Relaxed structures: SrSnO3

Hydrostatic pressure was applied to SrSnO3. The atoms and the lattice relaxed at each pressure.

SrSnO3 (Pm-3m), at 2.5 GPa, relaxed in PBEsol (GPAW):
{"group": "Pm-3m", "cell": {"a": 4.035}, "sites": [["O", "3d", 0, 0, 0.5], ["Sn", "1a", 0, 0, 0], ["Sr", "1b", 0.5, 0.5, 0.5]]}

SrSnO3 (Pm-3m), at 5 GPa, relaxed in PBEsol (GPAW):
{"group": "Pm-3m", "cell": {"a": 4.016}, "sites": [["O", "3d", 0, 0, 0.5], ["Sn", "1a", 0, 0, 0], ["Sr", "1b", 0.5, 0.5, 0.5]]}

SrSnO3 (Pm-3m), at 10 GPa, relaxed in PBEsol (GPAW):
{"group": "Pm-3m", "cell": {"a": 3.981}, "sites": [["O", "3d", 0, 0, 0.5], ["Sn", "1a", 0, 0, 0], ["Sr", "1b", 0.5, 0.5, 0.5]]}
